Relaxed structures from a DFT study of interstitial Ru in GeSi (F-43m)

They can include metastable forms and reference structures, such as a clean host or a free molecule. Learned potentials proposed many of the starting structures, and made any amorphous part.

A periodic cell (Ge64RuSi64, charge +2), relaxed in r2SCAN:
129
Lattice="-11.0936 0 11.0936 0 11.0936 11.0936 -11.0936 11.0936 0" pbc="T T T"
Ge -0.025 0.028 0.026
Ge -2.776 2.769 0.005
Ge -5.519 5.519 0.028
Ge -8.329 8.314 0.029
Ge -2.77 0.001 2.771
Ge -0.005 2.77 2.776
Ge -8.313 5.54 2.778
Ge -2.774 5.531 2.775
Ge -11.094 8.318 2.779
Ge -5.55 8.307 2.778
Ge -8.322 11.087 2.778
Si -4.163 4.152 4.163
Si -6.937 6.927 4.169
Si -9.703 9.697 4.165
Si -12.477 12.473 4.162
Ge -5.514 0.025 5.515
Ge -8.315 2.769 5.547
Ge -11.09 5.541 5.548
Ge -5.548 5.535 5.549
Ge -0.028 5.519 5.518
Ge -13.862 8.32 5.546
Ge -11.093 11.087 5.545
Ge -5.545 11.087 5.546
Ge -13.863 13.862 5.542
Ge -8.325 13.855 5.547
Ge -8.319 8.315 5.553
Ge -2.779 8.308 5.55
Si -6.938 4.154 6.939
Si -9.707 6.926 6.933
Si -4.168 6.927 6.938
Si -12.474 9.698 6.936
Si -6.931 9.703 6.932
Si -15.241 12.484 6.941
Si -9.705 12.468 6.936
Si -12.487 15.241 6.941
Ge -8.312 0.013 8.314
Ge -11.092 2.769 8.323
Ge -5.545 2.769 8.317
Ge -13.861 5.54 8.325
Ge -8.319 5.546 8.321
Ge -2.777 5.54 8.315
Ge -16.614 8.317 8.312
Ge -11.087 8.315 8.32
Ge -5.552 8.315 8.32
Ge -0.027 8.313 8.331
Ge -13.862 11.085 8.316
Ge -8.319 11.083 8.319
Ge -2.777 11.087 8.322
Ge -11.094 13.855 8.315
Ge -5.546 13.856 8.327
Ge -8.321 16.601 8.318
Si -9.704 4.157 9.703
Si -12.474 6.93 9.704
Si -6.933 6.927 9.708
Si -15.254 9.718 9.726
Si -9.708 9.703 9.708
Si -4.164 9.697 9.704
Si -18.012 12.476 9.724
Si -12.481 12.473 9.714
Si -6.936 12.468 9.705
Si -15.253 15.247 9.713
Si -9.726 15.242 9.726
Si -12.485 17.999 9.728
Ge -8.324 2.771 11.093
Ge -11.093 5.538 11.092
Ge -5.548 5.541 11.091
Ge -13.862 8.31 11.092
Ge -8.321 8.315 11.088
Ge -2.777 8.318 11.094
Ge -16.63 11.103 11.105
Ge -11.093 11.086 11.094
Ge -5.543 11.088 11.093
Ge -13.868 13.86 11.094
Ge -8.314 13.856 11.094
Ge -11.107 16.618 11.109
Si -12.479 4.155 12.478
Si -15.242 6.935 12.492
Si -9.704 6.929 12.473
Si -18.009 9.717 12.481
Si -12.481 9.706 12.482
Si -6.934 9.698 12.473
Si -20.791 12.487 12.494
Si -15.246 12.48 12.488
Si -9.713 12.473 12.482
Si -4.161 12.473 12.479
Si -18.021 15.248 12.479
Si -12.489 15.237 12.489
Si -6.94 15.24 12.488
Si -15.255 18.014 12.48
Si -9.726 17.999 12.486
Si -12.487 20.787 12.488
Ge -8.326 5.54 13.861
Ge -11.089 8.31 13.863
Ge -5.545 8.32 13.862
Ge -13.867 11.088 13.868
Ge -8.314 11.084 13.862
Ge -16.639 13.862 13.864
Ge -11.093 13.861 13.868
Ge -5.541 13.861 13.864
Ge -13.866 16.636 13.866
Si -12.492 6.936 15.242
Si -12.487 12.481 15.246
Si -6.941 12.483 15.242
Si -20.792 15.241 15.248
Si -15.244 15.239 15.244
Si -18.008 18.001 15.248
Si -15.242 20.789 15.242
Si -15.254 9.704 15.253
Si -9.724 9.72 15.257
Si -18.018 12.476 15.253
Si -9.711 15.247 15.254
Si -12.481 18.014 15.256
Ge -8.311 8.316 16.613
Ge -11.106 11.103 16.631
Ge -13.864 13.862 16.64
Ge -16.624 16.62 16.625
Si -12.48 9.716 18.01
Si -15.253 12.477 18.02
Si -9.722 12.474 18.013
Si -18.006 15.242 18.007
Si -12.479 15.248 18.021
Si -20.834 17.982 17.99
Si -15.248 18.002 18.01
Si -17.986 20.836 17.985
Ru -19.42 19.393 19.422
Si -12.493 12.486 20.792
Si -15.247 15.242 20.793
Si -17.991 17.982 20.833
Si -20.842 20.827 20.844

A periodic cell (Ge64RuSi64, atomic moments summing to 1.6 μB), relaxed in r2SCAN:
129
Lattice="-11.0936 0 11.0936 0 11.0936 11.0936 -11.0936 11.0936 0" pbc="T T T"
Ge -0.019 0.016 0.022
Ge -2.772 2.772 0.005
Ge -5.531 5.527 0.018
Ge -8.325 8.318 0.037
Ge -2.776 0.005 2.775
Ge -5.543 2.772 2.777
Ge -0.006 2.774 2.773
Ge -2.773 5.546 2.775
Ge -11.094 8.319 2.775
Ge -5.546 8.319 2.776
Ge -8.319 11.091 2.773
Si -4.164 4.165 4.164
Si -6.936 6.934 4.16
Si -9.706 9.706 4.161
Si -12.476 12.476 4.165
Ge -5.529 0.017 5.529
Ge -8.32 2.775 5.547
Ge -2.776 2.772 5.543
Ge -11.095 5.548 5.548
Ge -0.017 5.526 5.531
Ge -8.322 8.319 5.549
Ge -2.776 8.319 5.546
Ge -5.549 11.091 5.549
Ge -8.319 13.866 5.546
Ge -5.55 5.551 5.551
Ge -11.091 11.091 5.553
Si -6.935 4.16 6.936
Si -9.707 6.933 6.935
Si -4.159 6.934 6.937
Si -12.482 9.704 6.936
Si -6.935 9.704 6.936
Si -15.248 12.484 6.937
Si -9.705 12.482 6.936
Si -12.488 15.246 6.937
Ge -8.32 0.033 8.321
Ge -5.546 2.775 8.321
Ge -8.321 5.548 8.322
Ge -16.608 8.32 8.319
Ge -11.094 8.319 8.321
Ge -5.548 8.319 8.322
Ge -0.034 8.317 8.325
Ge -13.868 11.091 8.323
Ge -8.321 11.092 8.321
Ge -2.772 11.092 8.319
Ge -11.097 13.865 8.322
Ge -5.545 13.866 8.32
Ge -13.87 16.637 8.323
Ge -8.323 16.602 8.323
Si -9.706 4.158 9.706
Si -12.482 6.933 9.704
Si -6.935 6.933 9.707
Si -15.254 9.713 9.719
Si -9.707 9.705 9.707
Si -4.159 9.705 9.705
Si -18.018 12.483 9.717
Si -12.481 12.477 9.708
Si -6.936 12.482 9.705
Si -9.717 15.249 9.717
Si -15.256 15.252 9.71
Si -12.484 18.014 9.718
Ge -8.32 2.774 11.095
Ge -5.548 5.548 11.094
Ge -11.09 5.551 11.09
Ge -13.865 8.32 11.095
Ge -8.321 8.319 11.094
Ge -2.775 8.318 11.095
Ge -16.636 11.099 11.1
Ge -11.094 11.091 11.094
Ge -5.551 11.09 11.089
Ge -13.868 13.865 11.092
Ge -8.322 13.865 11.097
Ge -11.102 16.63 11.102
Si -12.477 4.166 12.477
Si -15.249 6.935 12.485
Si -9.705 6.933 12.483
Si -18.017 9.712 12.481
Si -12.481 9.707 12.481
Si -6.935 9.704 12.481
Si -20.798 12.485 12.488
Si -15.251 12.484 12.485
Si -9.708 12.477 12.481
Si -4.165 12.476 12.476
Si -12.486 15.247 12.487
Si -6.936 15.246 12.489
Si -18.026 15.252 12.479
Si -15.254 18.026 12.481
Si -9.718 18.013 12.484
Si -12.489 20.796 12.489
Ge -11.095 8.32 13.866
Ge -5.547 8.318 13.867
Ge -13.868 11.093 13.868
Ge -8.323 11.091 13.868
Ge -16.645 13.865 13.869
Ge -11.092 13.865 13.868
Ge -19.411 16.637 13.866
Ge -13.868 16.643 13.869
Ge -8.323 16.637 13.871
Si -6.938 12.483 15.248
Si -20.798 15.246 15.247
Si -15.25 15.247 15.249
Si -15.248 20.795 15.248
Si -12.484 6.935 15.251
Si -15.255 9.707 15.255
Si -9.718 9.714 15.255
Si -18.029 12.476 15.255
Si -12.485 12.484 15.252
Si -9.709 15.252 15.257
Si -18.017 18.015 15.253
Si -12.48 18.027 15.254
Ge -8.319 8.319 16.608
Ge -11.102 11.099 16.637
Ge -13.869 13.866 16.645
Ge -16.634 16.631 16.635
Ge -13.867 19.411 16.64
Si -12.481 9.711 18.019
Si -15.255 12.477 18.028
Si -9.716 12.482 18.017
Si -18.019 15.251 18.02
Si -12.479 15.252 18.026
Si -20.829 17.997 18
Si -15.253 18.016 18.018
Si -18 20.828 18
Ge -11.095 13.866 19.414
Ge -13.867 16.637 19.412
Ru -19.418 19.394 19.424
Si -12.485 12.483 20.799
Si -15.247 15.247 20.799
Si -18 17.997 20.83
Si -20.829 20.829 20.83

A periodic cell (Ge64RuSi64, charge -1, atomic moments summing to 0.8 μB), relaxed in r2SCAN:
129
Lattice="-11.0936 0 11.0936 0 11.0936 11.0936 -11.0936 11.0936 0" pbc="T T T"
Ge -0.035 0.047 0.034
Ge -2.775 0.004 2.775
Ge -5.553 2.794 2.756
Ge -8.324 11.079 2.759
Si -4.157 4.16 4.157
Si -6.931 6.934 4.156
Si -9.714 9.697 4.151
Si -12.479 12.486 4.161
Ge -5.514 0.049 5.514
Ge -8.323 2.783 5.541
Ge -5.543 5.549 5.544
Ge -8.323 8.318 5.543
Ge -11.099 11.085 5.543
Ge -5.544 11.085 5.544
Ge -8.323 13.841 5.527
Ge -2.756 2.794 5.55
Si -6.93 4.163 6.931
Si -9.709 6.932 6.932
Si -4.154 6.934 6.933
Si -12.491 9.697 6.927
Si -6.933 9.7 6.932
Si -15.237 12.504 6.933
Si -9.711 12.469 6.93
Si -12.461 15.27 6.934
Ge -8.321 0.064 8.321
Ge -11.1 2.784 8.318
Ge -5.54 2.783 8.324
Ge -8.321 5.546 8.32
Ge -11.098 8.318 8.319
Ge -5.543 8.318 8.322
Ge -13.884 11.078 8.317
Ge -8.321 11.086 8.32
Ge -2.759 11.079 8.325
Ge -11.116 13.84 8.318
Ge -5.527 13.84 8.322
Ge -8.322 16.505 8.322
Ge -13.857 16.647 8.322
Ge -11.083 19.424 8.346
Si -9.71 4.163 9.71
Si -12.486 6.934 9.707
Si -6.932 6.931 9.709
Si -15.277 9.697 9.701
Si -9.708 9.701 9.708
Si -4.15 9.697 9.714
Si -18.025 12.496 9.709
Si -12.496 12.457 9.704
Si -6.93 12.468 9.71
Si -9.724 15.185 9.724
Si -15.247 15.262 9.704
Si -12.456 18.017 9.71
Ge -13.887 2.794 11.091
Ge -8.318 2.783 11.1
Ge -11.098 5.55 11.097
Ge -13.876 8.324 11.091
Ge -8.319 8.318 11.098
Ge -16.649 11.094 11.086
Ge -11.098 11.086 11.098
Ge -5.543 11.085 11.098
Ge -8.319 13.839 11.115
Ge -13.872 13.86 11.091
Ge -16.637 16.641 11.098
Ge -11.091 16.611 11.089
Ge -13.852 19.4 11.095
Ge -8.347 19.424 11.087
Si -12.484 4.161 12.483
Si -15.257 6.934 12.477
Si -9.709 6.934 12.486
Si -18.033 9.698 12.457
Si -12.482 9.698 12.483
Si -6.927 9.696 12.49
Si -20.801 12.502 12.496
Si -15.258 12.471 12.476
Si -9.705 12.457 12.497
Si -4.163 12.486 12.48
Si -12.481 15.239 12.482
Si -18.03 15.262 12.487
Si -6.935 15.271 12.461
Si -15.249 18.026 12.485
Si -9.711 18.015 12.457
Si -12.488 20.803 12.488
Ge -11.091 2.793 13.884
Ge -13.868 5.552 13.868
Ge -16.644 8.324 13.859
Ge -11.091 8.324 13.877
Ge -13.866 11.091 13.868
Ge -8.316 11.078 13.883
Ge -16.644 13.86 13.863
Ge -11.091 13.859 13.873
Ge -19.413 16.647 13.877
Ge -13.867 16.63 13.868
Ge -8.322 16.647 13.858
Ge -16.639 19.4 13.882
Ge -11.095 19.4 13.853
Si -18.03 12.458 15.239
Si -6.934 12.503 15.238
Si -9.704 15.261 15.248
Si -15.249 20.803 15.249
Si -12.477 6.934 15.258
Si -15.251 9.699 15.251
Si -9.701 9.698 15.277
Si -12.475 12.471 15.26
Si -15.254 15.239 15.254
Si -20.8 15.269 15.271
Si -18.024 18.017 15.278
Si -12.485 18.027 15.25
Ge -13.858 8.325 16.644
Ge -13.863 13.86 16.645
Ge -16.646 16.611 16.645
Ge -11.098 16.641 16.637
Ge -19.388 19.427 16.648
Ge -13.882 19.4 16.64
Ge -11.085 11.094 16.651
Ge -22.163 16.679 16.664
Si -12.457 9.698 18.035
Si -15.239 12.458 18.03
Si -9.709 12.496 18.026
Si -18.012 15.187 18.012
Si -12.487 15.262 18.03
Si -15.28 18.017 18.025
Si -17.977 20.89 17.975
Si -20.741 17.994 18.085
Ge -13.878 16.647 19.412
Ge -16.65 19.427 19.388
Ru -19.411 19.617 19.418
Si -18.087 17.994 20.742
Si -12.497 12.504 20.802
Si -15.273 15.27 20.799
Si -20.85 20.889 20.852
Ge -16.664 16.68 22.163

A periodic cell (Ge64RuSi64, charge +1, atomic moments summing to 0.9 μB), relaxed in r2SCAN:
129
Lattice="-11.0936 0 11.0936 0 11.0936 11.0936 -11.0936 11.0936 0" pbc="T T T"
Ge -0.019 0.012 0.021
Ge -2.771 2.765 0.006
Ge -5.523 5.51 0.022
Ge -8.32 8.305 0.026
Ge -2.773 0 2.773
Ge -5.542 2.767 2.776
Ge -2.774 5.539 2.775
Ge -5.547 8.311 2.774
Ge -8.322 11.084 2.773
Ge -11.098 13.859 2.773
Si -4.16 4.155 4.162
Si -6.936 6.928 4.16
Si -9.706 9.696 4.162
Si -12.478 12.472 4.163
Ge -5.524 0.014 5.524
Ge -8.317 2.77 5.548
Ge -11.091 5.54 5.549
Ge -5.545 5.543 5.546
Ge -0.022 5.51 5.524
Ge -8.319 8.312 5.549
Ge -2.773 8.311 5.547
Ge -11.095 11.082 5.546
Ge -5.547 11.083 5.549
Ge -13.869 13.859 5.544
Ge -8.322 13.851 5.544
Si -6.934 4.159 6.934
Si -9.707 6.927 6.934
Si -4.158 6.928 6.937
Si -12.479 9.695 6.935
Si -6.933 9.698 6.934
Si -15.248 12.481 6.94
Si -9.706 12.466 6.934
Si -12.488 15.238 6.94
Ge -8.316 0.028 8.318
Ge -11.092 2.77 8.323
Ge -5.549 2.77 8.318
Ge -8.32 5.544 8.321
Ge -16.616 8.309 8.316
Ge -11.092 8.312 8.322
Ge -5.547 8.312 8.32
Ge -0.024 8.304 8.321
Ge -13.867 11.082 8.318
Ge -8.319 11.083 8.321
Ge -2.771 11.082 8.324
Ge -11.095 13.851 8.317
Ge -5.543 13.852 8.324
Ge -13.868 16.631 8.321
Ge -8.32 16.592 8.32
Si -9.706 4.158 9.707
Si -12.481 6.926 9.706
Si -6.933 6.927 9.707
Si -15.256 9.712 9.72
Si -9.705 9.697 9.706
Si -4.16 9.695 9.707
Si -18.011 12.478 9.725
Si -12.48 12.469 9.711
Si -6.932 12.467 9.708
Si -15.254 15.246 9.712
Si -9.721 15.237 9.721
Si -12.48 18.005 9.725
Ge -8.322 2.77 11.093
Ge -11.094 5.541 11.096
Ge -13.866 8.31 11.094
Ge -8.321 8.312 11.093
Ge -16.629 11.096 11.105
Ge -11.091 11.083 11.093
Ge -5.544 11.081 11.096
Ge -13.867 13.857 11.093
Ge -8.316 13.853 11.096
Ge -16.642 16.634 11.092
Ge -11.103 16.617 11.104
Ge -13.867 19.405 11.096
Si -12.48 4.156 12.481
Si -15.249 6.93 12.486
Si -9.704 6.926 12.482
Si -18.016 9.713 12.478
Si -12.48 9.704 12.481
Si -6.934 9.695 12.48
Si -20.795 12.483 12.488
Si -15.247 12.478 12.487
Si -9.709 12.469 12.481
Si -4.162 12.473 12.479
Si -18.022 15.247 12.481
Si -12.486 15.236 12.488
Si -6.938 15.239 12.489
Si -15.254 18.016 12.481
Si -9.724 18.005 12.481
Si -12.488 20.789 12.489
Ge -11.093 8.31 13.867
Ge -13.866 11.086 13.868
Ge -8.316 11.083 13.868
Ge -16.642 13.857 13.867
Ge -11.092 13.856 13.868
Ge -19.413 16.63 13.866
Ge -13.866 16.634 13.867
Ge -8.32 16.631 13.869
Ge -16.638 19.406 13.867
Ge -11.095 19.407 13.868
Si -12.485 6.93 15.25
Si -12.485 12.477 15.249
Si -6.938 12.483 15.248
Si -20.794 15.238 15.247
Si -15.245 15.236 15.247
Si -15.245 20.789 15.247
Si -15.253 9.703 15.255
Si -9.718 9.711 15.257
Si -18.023 12.47 15.254
Si -9.711 15.246 15.254
Si -18.011 18.006 15.255
Si -12.48 18.016 15.255
Ge -8.315 8.307 16.617
Ge -11.102 11.095 16.63
Ge -13.866 13.857 16.643
Ge -16.63 16.617 16.631
Ge -13.866 19.405 16.639
Si -12.476 9.713 18.016
Si -15.252 12.47 18.026
Si -9.723 12.477 18.013
Si -18.013 15.237 18.014
Si -12.48 15.248 18.024
Si -20.832 17.978 17.996
Si -15.255 18.007 18.013
Si -17.995 20.83 17.996
Ge -13.865 16.631 19.414
Ru -19.415 19.39 19.416
Si -12.487 12.483 20.796
Si -15.245 15.239 20.796
Si -17.995 17.979 20.833
Si -20.829 20.827 20.83

A periodic cell (Ge27RuSi27, charge -1, atomic moments summing to 0.7 μB), relaxed in r2SCAN:
55
Lattice="-8.3202 0 8.3202 0 8.3202 8.3202 -8.3202 8.3202 0" pbc="T T T"
Ge -2.781 2.769 0.027
Ge -5.549 2.777 2.793
Ge -2.781 5.55 2.811
Ge -5.627 8.245 2.808
Ge -11.086 8.311 2.797
Ge -8.322 11.09 2.808
Si -4.162 4.156 4.197
Si -6.997 6.863 4.205
Si -9.709 9.703 4.195
Ge -5.536 0.037 5.546
Ge -5.569 5.514 5.593
Ge -8.358 8.28 5.588
Ge -11.082 11.098 5.586
Ge -2.78 8.248 5.65
Ge -5.638 11.08 5.665
Si -9.659 12.509 6.917
Si -6.96 4.122 6.967
Si -9.752 6.908 6.964
Si -4.183 6.87 7.016
Si -12.476 9.719 6.973
Si -6.997 9.655 7.025
Ge -8.287 0.047 8.313
Ge -8.33 5.538 8.345
Ge -13.804 5.594 8.309
Ge -8.271 11.144 8.329
Ge -11.026 13.868 8.341
Ge -5.56 8.285 8.382
Ge -11.067 8.363 8.374
Ge -13.834 11.12 8.376
Si -9.716 4.162 9.742
Si -12.462 6.965 9.742
Si -15.238 9.727 9.74
Si -4.162 9.7 9.738
Si -6.851 12.524 9.681
Si -9.672 15.305 9.703
Si -6.955 6.918 9.764
Si -9.82 9.801 9.823
Si -12.402 12.401 9.829
Ru -9.957 12.191 9.972
Ge -8.298 13.859 11.039
Ge -8.367 8.367 11.083
Ge -13.838 13.836 11.105
Ge -11.384 10.814 11.363
Si -9.828 12.397 12.386
Si -9.711 6.958 12.496
Si -6.96 9.724 12.488
Si -15.24 12.476 12.503
Si -12.487 15.257 12.499
Si -12.679 9.516 12.708
Ge -8.374 11.126 13.836
Ge -11.089 13.828 13.836
Ge -8.289 5.585 13.855
Si -9.712 9.728 15.262
Si -12.469 12.478 15.258
Si -15.227 15.289 15.256

A periodic cell (Ge27RuSi27, charge -1, atomic moments summing to 0.7 μB), relaxed in r2SCAN:
55
Lattice="-8.3202 0 8.3202 0 8.3202 8.3202 -8.3202 8.3202 0" pbc="T T T"
Ge -2.713 2.698 0.032
Ge -8.328 8.297 0.148
Ru -6.664 6.601 1.324
Ge -2.859 0.032 2.844
Ge -0.042 2.835 2.838
Ge -2.795 5.564 2.784
Si -6.981 6.929 4.109
Si -4.167 4.157 4.169
Si -9.744 9.738 4.195
Ge -5.581 5.557 5.515
Ge -8.34 8.324 5.539
Ge -5.543 11.01 5.501
Ge -8.292 2.716 5.581
Ge -2.747 8.277 5.572
Ge -11.111 11.116 5.598
Ge -13.884 8.264 5.667
Ge -8.268 13.89 5.661
Si -6.935 4.168 6.934
Si -9.714 6.926 6.936
Si -4.182 6.914 6.934
Si -6.943 9.697 6.938
Si -12.482 9.711 6.978
Si -9.695 12.482 6.986
Ge -5.56 2.787 8.342
Ge -8.326 5.543 8.328
Ge -5.556 8.307 8.328
Ge -11.117 13.863 8.345
Ge -11.116 8.286 8.353
Ge -8.276 11.111 8.367
Si -12.53 6.841 9.646
Si -9.727 4.182 9.724
Si -6.933 6.922 9.73
Si -9.684 9.68 9.708
Si -4.195 9.718 9.725
Si -12.484 12.473 9.741
Si -6.825 12.521 9.656
Si -15.298 9.797 9.763
Si -9.821 15.29 9.78
Ge -8.313 8.3 11.132
Ge -13.909 8.378 11.09
Ge -11.086 11.046 11.086
Ge -5.579 11.099 11.113
Ge -13.868 13.857 11.134
Ge -8.437 13.855 11.098
Si -9.674 6.887 12.521
Si -12.447 9.634 12.467
Si -6.897 9.659 12.53
Si -9.66 12.399 12.465
Si -15.254 12.5 12.543
Si -12.506 15.241 12.553
Ge -11.016 13.833 13.814
Si -12.31 12.293 15.103
Si -9.652 9.629 15.293
Si -15.168 15.181 15.464
Ge -13.602 13.599 16.457

A periodic cell (Ge27RuSi27, charge -1, atomic moments summing to 0.8 μB), relaxed in r2SCAN:
55
Lattice="-8.3202 0 8.3202 0 8.3202 8.3202 -8.3202 8.3202 0" pbc="T T T"
Ge -2.749 5.503 2.788
Ge -8.318 5.55 2.779
Ge -11.046 8.358 2.793
Si -6.96 6.953 4.146
Ru -7.017 9.404 4.111
Si -4.156 4.146 4.172
Si -9.606 9.676 4.211
Ge -5.579 5.554 5.515
Ge -11.048 11.087 5.54
Ge -5.537 0.026 5.554
Ge -8.433 8.143 5.691
Si -7.003 9.707 6.841
Si -6.92 4.146 6.939
Si -4.194 6.949 6.905
Si -12.463 9.725 6.943
Si -9.722 12.531 6.929
Si -9.781 6.821 7.003
Ge -8.309 5.5 8.348
Ge -2.787 5.594 8.306
Ge -11.104 8.303 8.317
Ge -5.582 8.361 8.265
Ge -8.341 11.102 8.277
Ge -2.78 11.072 8.315
Ge -5.572 13.828 8.288
Ge -16.62 8.352 8.368
Ge -13.865 11.087 8.36
Si -12.423 6.829 9.645
Si -9.703 4.117 9.715
Si -6.949 6.977 9.674
Si -9.731 9.726 9.681
Si -4.164 9.69 9.701
Si -12.481 12.53 9.694
Si -6.955 12.468 9.696
Si -9.703 15.264 9.714
Si -15.202 9.678 9.803
Ge -13.735 8.152 11.002
Ge -8.271 2.864 11.13
Ge -5.524 5.634 11.065
Ge -8.34 8.347 11.074
Ge -11.132 11.1 11.076
Ge -5.543 11.092 11.08
Si -12.561 9.707 12.423
Si -9.737 6.977 12.466
Si -6.939 9.72 12.476
Si -9.718 12.47 12.464
Si -15.249 12.632 12.477
Si -12.456 15.303 12.482
Ge -11.144 8.355 13.842
Ge -13.918 11.147 13.817
Ge -11.132 13.827 13.843
Ge -8.345 5.628 13.886
Ge -8.333 11.092 13.873
Si -12.5 12.441 15.237
Si -9.709 9.691 15.254
Si -15.25 15.301 15.275

A periodic cell (Ge27RuSi27, charge +1, atomic moments summing to 0.8 μB), relaxed in r2SCAN:
55
Lattice="-8.3202 0 8.3202 0 8.3202 8.3202 -8.3202 8.3202 0" pbc="T T T"
Ge -5.474 5.471 0.025
Ru -1.359 0.944 1.294
Ge -5.508 2.765 2.775
Si -4.146 4.179 4.147
Si -6.923 6.927 4.128
Si -9.739 9.676 4.127
Ge -8.289 2.794 5.536
Ge -2.782 2.775 5.525
Ge -0.025 5.477 5.488
Ge -5.533 5.561 5.523
Ge -8.305 8.324 5.502
Ge -11.041 5.493 5.566
Si -6.917 4.19 6.913
Si -4.135 6.922 6.917
Si -9.697 6.961 6.901
Si -12.484 9.689 6.918
Si -6.913 9.685 6.915
Si -9.7 12.443 6.926
Ge -5.536 2.798 8.286
Ge -8.281 5.612 8.282
Ge -11.083 8.324 8.3
Ge -5.5 8.322 8.304
Ge -8.295 11.072 8.301
Ge -11.06 13.875 8.31
Ge -11.007 2.816 8.374
Si -15.264 9.686 9.647
Si -9.685 4.296 9.695
Si -12.479 6.957 9.688
Si -6.9 6.96 9.697
Si -9.687 9.698 9.688
Si -4.103 9.656 9.73
Si -6.914 12.442 9.701
Si -12.455 12.462 9.69
Si -9.747 15.259 9.734
Ge -8.375 2.799 11.018
Ge -5.573 5.491 11.046
Ge -8.31 13.877 11.049
Ge -11.103 5.605 11.106
Ge -13.876 8.333 11.071
Ge -8.299 8.324 11.083
Ge -11.074 11.077 11.076
Ge -11.242 16.557 11.266
Si -15.257 12.409 12.448
Si -9.683 12.463 12.449
Si -9.684 6.954 12.48
Si -12.46 9.691 12.464
Si -6.911 9.688 12.48
Si -12.55 15.088 12.551
Ge -13.849 11.064 13.85
Ge -11.069 8.326 13.874
Ge -13.867 16.61 13.868
Si -12.436 12.41 15.248
Si -15.174 15.054 15.186
Si -9.641 9.668 15.264
Ge -16.393 16.614 16.401

A periodic cell (Ge27RuSi27, charge +2), relaxed in HSE06:
55
Lattice="-8.3202 0 8.3202 0 8.3202 8.3202 -8.3202 8.3202 0" pbc="T T T"
Ge -2.763 2.755 0.029
Ge -5.57 5.561 0.035
Ge -2.724 0.029 2.73
Ge -5.539 2.766 2.784
Ge -0.028 2.757 2.762
Ge -2.782 5.532 2.784
Ge -8.314 5.555 2.774
Ge -5.556 8.314 2.779
Si -4.169 4.162 4.171
Si -6.927 6.93 4.167
Si -9.706 9.701 4.183
Ge -5.526 0.021 5.523
Ge -2.783 2.766 5.541
Ge -5.547 5.543 5.549
Ge -11.069 5.558 5.55
Ge -8.318 8.307 5.542
Ge -5.552 11.057 5.549
Ge -8.321 2.782 5.556
Ge -0.03 5.562 5.569
Ge -2.776 8.315 5.555
Si -6.93 4.169 6.93
Si -4.163 6.931 6.927
Si -9.702 6.949 6.961
Si -12.468 9.702 6.966
Si -6.954 9.696 6.956
Si -9.711 12.447 6.959
Ge -8.348 0.061 8.348
Ge -5.555 2.784 8.324
Ge -8.319 5.533 8.32
Ge -2.772 5.558 8.317
Ge -11.086 8.322 8.336
Ge -5.538 8.307 8.317
Ge -8.328 11.072 8.332
Si -9.711 4.179 9.711
Si -12.461 6.945 9.717
Si -6.959 6.951 9.701
Si -15.234 9.718 9.719
Si -9.711 9.709 9.711
Si -4.18 9.697 9.71
Si -6.955 12.447 9.714
Si -12.459 12.465 9.712
Si -9.691 15.243 9.694
Ge -5.547 5.565 11.07
Ge -8.334 8.324 11.086
Ge -11.087 11.082 11.089
Si -12.428 15.29 12.435
Si -9.713 6.945 12.461
Si -12.459 9.704 12.46
Si -6.961 9.703 12.468
Si -15.284 12.44 12.451
Si -9.709 12.464 12.46
Ru -13.882 13.853 13.884
Si -9.717 9.717 15.233
Si -12.452 12.441 15.286
Si -15.303 15.288 15.307

A periodic cell (Ge27RuSi27, charge +1, net moment 1 μB), relaxed in HSE06:
55
Lattice="-8.3202 0 8.3202 0 8.3202 8.3202 -8.3202 8.3202 0" pbc="T T T"
Ge -0.029 0.051 0.029
Ge -2.771 2.768 0.009
Ge -5.574 5.562 0.012
Ge -2.743 0.052 2.748
Ge -5.545 2.79 2.769
Ge -0.007 2.771 2.766
Ge -2.77 5.543 2.775
Ge -5.556 8.293 2.768
Si -4.159 4.171 4.163
Si -6.938 6.921 4.163
Si -9.696 9.718 4.182
Ge -5.547 0.078 5.548
Ge -2.763 2.79 5.548
Ge -8.333 8.292 5.544
Ge -8.333 2.79 5.55
Ge -5.549 5.539 5.55
Ge -2.763 8.291 5.556
Ge -5.548 10.986 5.551
Ge -8.32 13.881 5.579
Si -6.938 4.17 6.936
Si -9.728 6.933 6.947
Si -4.159 6.92 6.937
Si -12.463 9.737 6.952
Si -6.954 9.659 6.957
Si -9.689 12.465 6.959
Ge -5.55 2.789 8.329
Ge -8.326 5.544 8.322
Ge -11.099 8.324 8.322
Ge -5.541 8.291 8.332
Ge -8.321 11.059 8.328
Ge -11.087 13.866 8.329
Si -9.709 4.168 9.707
Si -12.469 6.934 9.699
Si -6.948 6.933 9.721
Si -15.234 9.716 9.717
Si -9.709 9.696 9.711
Si -4.183 9.713 9.702
Si -12.462 12.465 9.724
Si -6.955 12.465 9.698
Si -9.707 15.259 9.708
Ge -8.318 8.325 11.099
Ge -11.096 11.06 11.095
Ge -13.84 13.887 11.09
Ge -8.33 13.866 11.091
Si -9.69 6.932 12.473
Si -12.462 9.659 12.465
Si -6.953 9.738 12.466
Si -15.249 12.419 12.485
Si -9.728 12.466 12.463
Si -12.455 15.335 12.452
Ge -11.099 13.882 13.843
Ru -13.869 13.843 13.873
Si -9.719 9.716 15.237
Si -12.49 12.42 15.256
Si -15.278 15.332 15.287
